Relaxed structures: InGaAl2Sb4

One point defect at a time was put into InGaAl2Sb4: Ga-on-Al antisite (site 2 of 2); Sb vacancy (site 2 of 6); Cu interstitial. The perfect cell has 32 atoms. Its lattice was held, and the atoms relaxed.

InGaAl2Sb4 (Amm2), relaxed in r2SCAN+D4:
{"group": "Amm2", "cell": {"a": 4.411, "b": 8.837, "c": 24.857}, "sites": [["Al", "4e", 0.5, 0.2392, 0.5], ["Al", "4e", 0.5, 0.2497, 0.2501], ["Ga", "2a", 0, 0, 0.373], ["Ga", "2a", 0, 0, 0.6274], ["In", "2a", 0, 0, 0.1226], ["In", "2a", 0, 0, 0.8777], ["Sb", "2b", 0.5, 0, 0.0539], ["Sb", "2b", 0.5, 0, 0.3118], ["Sb", "2b", 0.5, 0, 0.5665], ["Sb", "2b", 0.5, 0, 0.8092], ["Sb", "4d", 0, 0.2342, 0.4394], ["Sb", "4d", 0, 0.2442, 0.6894]]}

A neutral Ga-on-Al antisite (site 2 of 2) in InGaAl2Sb4 (Amm2), 32-atom cell, relaxed in r2SCAN:
32
Lattice="8.855 0 0 0 -8.8646 0 -4.4275 4.4323 -12.4826" pbc="T T T"
Al 0 -2.132 -12.479
Sb -2.214 -2.078 -10.969
Sb 2.214 -2.078 -10.969
Sb -2.207 2.082 -10.974
Sb 2.207 2.082 -10.974
In -2.21 -4.432 -9.425
In 2.21 -4.432 -9.425
Ga -2.21 0.005 -9.318
Ga 2.21 0.005 -9.318
Sb 0 0.002 -7.785
Sb 4.427 0.004 -7.792
Sb 0 -4.432 -7.716
Sb 4.427 -4.434 -7.722
Al 0 -2.213 -6.243
Al 4.427 -2.212 -6.248
Al 0 2.215 -6.237
Al 4.427 2.214 -6.243
Sb 2.217 -6.595 -4.725
Sb 6.638 -6.595 -4.725
Sb 2.215 -2.266 -4.731
Sb 6.64 -2.266 -4.731
Ga 2.216 -4.427 -3.177
Ga 6.639 -4.427 -3.177
In 2.216 -0.002 -3.06
In 6.639 -0.002 -3.06
Sb 0 -4.433 -1.659
Sb 4.427 -4.433 -1.65
Sb 0 0 -1.351
Sb 4.427 -0.015 -1.347
Al 0 -6.555 0
Al 0 -2.311 -0.005
Ga 4.427 -2.32 0

A neutral Ga-on-Al antisite (site 2 of 2) in InGaAl2Sb4 (Amm2), 32-atom cell, relaxed in PBEsol:
32
Lattice="8.8235 0 0 0 -8.8341 0 -4.4117 4.4171 -12.4169" pbc="T T T"
Al 0 -2.123 -12.415
Sb -2.206 -2.069 -10.909
Sb 2.206 -2.069 -10.909
Sb -2.198 2.074 -10.916
Sb 2.198 2.074 -10.916
In -2.203 -4.417 -9.38
In 2.203 -4.417 -9.38
Ga -2.202 0.006 -9.265
Ga 2.202 0.006 -9.265
Sb 4.412 0.004 -7.753
Sb 0 -4.417 -7.679
Sb 4.412 -4.419 -7.686
Sb 0 0.002 -7.745
Al 0 -2.203 -6.21
Al 4.412 -2.203 -6.216
Al 0 2.205 -6.204
Al 4.412 2.204 -6.21
Sb 2.209 -6.574 -4.697
Sb 6.614 -6.574 -4.697
Sb 2.207 -2.256 -4.705
Sb 6.616 -2.256 -4.705
Ga 2.209 -4.412 -3.161
Ga 6.614 -4.412 -3.161
In 2.208 -0.002 -3.041
In 6.615 -0.002 -3.041
Sb 0 -4.418 -1.656
Sb 4.412 -4.417 -1.645
Sb 0 0 -1.342
Sb 4.412 -0.018 -1.337
Al 0 -6.529 -0.001
Al 0 -2.306 -0.004
Ga 4.412 -2.316 0

A neutral Ga-on-Al antisite (site 2 of 2) in InGaAl2Sb4 (Amm2), 32-atom cell, relaxed in r2SCAN+D4:
32
Lattice="8.8213 0 0 0 -8.8369 0 -4.4107 4.4185 -12.4286" pbc="T T T"
Al 0 -2.123 -12.425
Sb -2.205 -2.069 -10.921
Sb 2.205 -2.069 -10.921
Sb -2.199 2.073 -10.927
Sb 2.199 2.073 -10.927
In -2.202 -4.419 -9.389
In 2.202 -4.419 -9.389
Ga -2.201 0.005 -9.275
Ga 2.201 0.005 -9.275
Sb 0 0.002 -7.75
Sb 4.411 0.004 -7.758
Sb 0 -4.419 -7.684
Sb 4.411 -4.42 -7.69
Al 0 -2.206 -6.216
Al 4.411 -2.205 -6.222
Al 0 2.208 -6.211
Al 4.411 2.207 -6.216
Sb 2.208 -6.575 -4.704
Sb 6.613 -6.575 -4.704
Sb 2.207 -2.259 -4.711
Sb 6.615 -2.259 -4.711
Ga 2.208 -4.413 -3.164
Ga 6.613 -4.413 -3.164
In 2.208 -0.002 -3.046
In 6.614 -0.002 -3.046
Sb 0 -4.419 -1.654
Sb 4.411 -4.419 -1.645
Sb 0 0 -1.341
Sb 4.411 -0.015 -1.337
Al 0 -6.532 -0.001
Al 0 -2.305 -0.005
Ga 4.411 -2.315 0

A neutral Sb vacancy (site 2 of 6) in InGaAl2Sb4 (Amm2), 32-atom cell, spin-polarized, relaxed in r2SCAN:
31
Lattice="8.855 0 0 0 -8.8646 0 -4.4275 4.4323 -12.4826" pbc="T T T"
Al 0.007 2.025 -12.469
Al 4.42 2.025 -12.469
Al 0.093 -2.377 -12.257
Al 4.335 -2.377 -12.257
Sb -2.214 2.115 -10.951
Sb 2.214 2.298 -10.965
Sb -2.214 -2.179 -10.897
In 2.214 -3.605 -10.286
Ga -2.214 -0.003 -9.367
In -2.214 -4.458 -9.24
Ga 2.214 0.543 -9.009
Sb 0.263 -4.355 -7.955
Sb 4.164 -4.355 -7.955
Sb -0.04 -0.004 -7.729
Sb 4.468 -0.004 -7.729
Al 0.055 -6.517 -6.329
Al 4.373 -6.517 -6.329
Al 0.043 -2.319 -6.242
Al 4.384 -2.319 -6.242
Sb 6.641 -6.538 -4.832
Sb 2.214 -6.621 -4.718
Sb 6.641 -2.343 -4.75
Sb 2.214 -2.383 -4.634
In 6.641 -0.002 -3.166
Ga 6.641 -4.487 -3.12
In 2.214 -0.041 -3.07
Ga 2.214 -4.57 -3.014
Sb -0.06 -4.637 -1.495
Sb 4.488 -4.637 -1.495
Sb -0.027 -0.097 -1.374
Sb 4.454 -0.097 -1.374

A neutral Sb vacancy (site 2 of 6) in InGaAl2Sb4 (Amm2), 32-atom cell, spin-polarized, relaxed in PBEsol:
31
Lattice="8.8235 0 0 0 -8.8341 0 -4.4117 4.4171 -12.4169" pbc="T T T"
Al 0.012 2.016 -12.399
Al 4.399 2.016 -12.399
Al 0.123 -2.374 -12.168
Al 4.289 -2.374 -12.168
Sb -2.206 2.124 -10.887
Sb 2.206 2.329 -10.89
Sb -2.206 -2.179 -10.845
In 2.206 -3.551 -10.277
Ga -2.206 -0.004 -9.325
In -2.206 -4.435 -9.17
Ga 2.206 0.549 -8.951
Sb 0.302 -4.341 -7.946
Sb 4.11 -4.341 -7.946
Sb -0.046 -0.014 -7.685
Sb 4.458 -0.014 -7.685
Al 0.061 -6.493 -6.311
Al 4.35 -6.493 -6.311
Al 0.051 -2.326 -6.211
Al 4.36 -2.326 -6.211
Sb 6.618 -6.51 -4.82
Sb 2.206 -6.599 -4.691
Sb 6.618 -2.344 -4.731
Sb 2.206 -2.383 -4.59
In 6.618 -0.002 -3.166
Ga 6.618 -4.474 -3.1
Ga 2.206 -4.564 -2.979
In 2.206 -0.038 -3.047
Sb -0.066 -4.635 -1.476
Sb 4.477 -4.635 -1.476
Sb -0.035 -0.095 -1.368
Sb 4.446 -0.095 -1.368

A neutral Sb vacancy (site 2 of 6) in InGaAl2Sb4 (Amm2), 32-atom cell, spin-polarized, relaxed in r2SCAN+D4:
31
Lattice="8.8213 0 0 0 -8.8369 0 -4.4107 4.4185 -12.4286" pbc="T T T"
Al 0.009 2.019 -12.416
Al 4.401 2.019 -12.416
Al 0.108 -2.369 -12.191
Al 4.302 -2.369 -12.191
Sb -2.205 -2.173 -10.855
Sb -2.205 2.108 -10.903
Sb 2.205 2.299 -10.913
In 2.205 -3.578 -10.248
Ga -2.205 -0.007 -9.327
In -2.205 -4.443 -9.201
Ga 2.205 0.531 -8.977
Sb 0.27 -4.339 -7.928
Sb 4.141 -4.339 -7.928
Sb -0.039 -0.01 -7.697
Sb 4.45 -0.01 -7.697
Al 0.058 -6.497 -6.31
Al 4.353 -6.497 -6.31
Al 0.046 -2.314 -6.213
Al 4.365 -2.314 -6.213
Sb 6.616 -6.516 -4.82
Sb 2.205 -6.599 -4.699
Sb 6.616 -2.338 -4.73
Sb 2.205 -2.378 -4.603
In 6.616 0 -3.158
Ga 6.616 -4.475 -3.108
In 2.205 -0.036 -3.054
Ga 2.205 -4.561 -2.993
Sb -0.064 -4.627 -1.484
Sb 4.474 -4.627 -1.484
Sb -0.029 -0.093 -1.366
Sb 4.44 -0.093 -1.366

A neutral Cu interstitial in InGaAl2Sb4 (Amm2), 32-atom cell, relaxed in r2SCAN:
33
Lattice="8.855 0 0 0 -8.8646 0 -4.4275 4.4323 -12.4826" pbc="T T T"
Al -0.062 -2.11 -12.471
Al 4.385 -2.11 -12.471
Al -0.044 2.086 -12.474
Al 4.367 2.086 -12.474
Sb 2.162 -2.082 -10.977
Sb -2.266 2.113 -10.986
Sb 2.162 2.063 -10.967
Sb -2.266 -2.01 -10.882
In -2.266 -4.423 -9.413
In 2.162 -4.437 -9.448
Ga 2.162 -0.006 -9.309
Ga -2.266 0.114 -9.235
Sb -0.023 0.013 -7.77
Sb 4.346 0.013 -7.77
Sb -0.038 -4.427 -7.731
Sb 4.361 -4.427 -7.731
Al -0.031 -6.635 -6.252
Al 4.354 -6.635 -6.252
Al -0.051 -2.214 -6.259
Al 4.374 -2.214 -6.259
Sb 6.589 -6.536 -4.785
Sb 6.589 -2.283 -4.762
Sb 2.162 -6.584 -4.719
Sb 2.162 -2.319 -4.75
Ga 6.589 -4.419 -3.171
In 6.589 0.042 -3.19
Ga 2.162 -4.447 -3.149
In 2.162 -0.041 -3.136
Sb -0.053 -4.443 -1.656
Sb 4.376 -4.443 -1.656
Sb -0.11 -0.035 -1.356
Sb 4.433 -0.035 -1.356
Cu 2.162 -7.788 -0.64

A neutral Cu interstitial in InGaAl2Sb4 (Amm2), 32-atom cell, relaxed in PBEsol:
33
Lattice="8.8235 0 0 0 -8.8341 0 -4.4117 4.4171 -12.4169" pbc="T T T"
Al -0.067 -2.106 -12.404
Al 4.374 -2.106 -12.404
Al -0.04 2.068 -12.412
Al 4.347 2.068 -12.412
Sb 2.154 -2.077 -10.921
Sb 2.154 2.049 -10.906
Sb -2.258 2.128 -10.937
Sb -2.258 -1.98 -10.816
In -2.258 -4.391 -9.368
In 2.154 -4.424 -9.406
Ga 2.154 -0.012 -9.258
Ga -2.258 0.146 -9.184
Sb -0.036 -4.411 -7.694
Sb 4.343 -4.411 -7.694
Sb -0.023 0.01 -7.734
Sb 4.331 0.01 -7.734
Al -0.024 -6.616 -6.224
Al 4.332 -6.616 -6.224
Al -0.051 -2.205 -6.224
Al 4.359 -2.205 -6.224
Sb 6.566 -6.5 -4.773
Sb 2.154 -6.568 -4.687
Sb 2.154 -2.306 -4.719
Sb 6.566 -2.272 -4.731
Ga 6.566 -4.402 -3.153
In 6.566 0.058 -3.185
Ga 2.154 -4.433 -3.137
In 2.154 -0.041 -3.102
Sb -0.051 -4.437 -1.655
Sb 4.359 -4.437 -1.655
Sb -0.12 -0.04 -1.347
Sb 4.427 -0.04 -1.347
Cu 2.154 -7.803 -0.595

A neutral Cu interstitial in InGaAl2Sb4 (Amm2), 32-atom cell, relaxed in r2SCAN+D4:
33
Lattice="8.8213 0 0 0 -8.8369 0 -4.4107 4.4185 -12.4286" pbc="T T T"
Al -0.062 -2.102 -12.416
Al 4.369 -2.102 -12.416
Al -0.043 2.077 -12.421
Al 4.35 2.077 -12.421
Sb 2.153 -2.072 -10.929
Sb -2.257 2.108 -10.939
Sb 2.153 2.052 -10.92
Sb -2.257 -1.994 -10.83
In -2.257 -4.405 -9.378
In 2.153 -4.424 -9.414
Ga 2.153 -0.006 -9.265
Ga -2.257 0.12 -9.191
Sb -0.037 -4.413 -7.7
Sb 4.344 -4.413 -7.7
Sb -0.023 0.014 -7.733
Sb 4.33 0.014 -7.733
Al -0.029 -6.614 -6.225
Al 4.336 -6.614 -6.225
Al -0.051 -2.208 -6.233
Al 4.358 -2.208 -6.233
Sb 6.564 -6.512 -4.765
Sb 2.153 -6.568 -4.696
Sb 2.153 -2.317 -4.73
Sb 6.564 -2.278 -4.741
Ga 6.564 -4.405 -3.156
In 6.564 0.042 -3.181
Ga 2.153 -4.437 -3.136
In 2.153 -0.047 -3.121
Sb -0.053 -4.43 -1.65
Sb 4.359 -4.43 -1.65
Sb -0.115 -0.036 -1.347
Sb 4.422 -0.036 -1.347
Cu 2.153 -7.759 -0.638
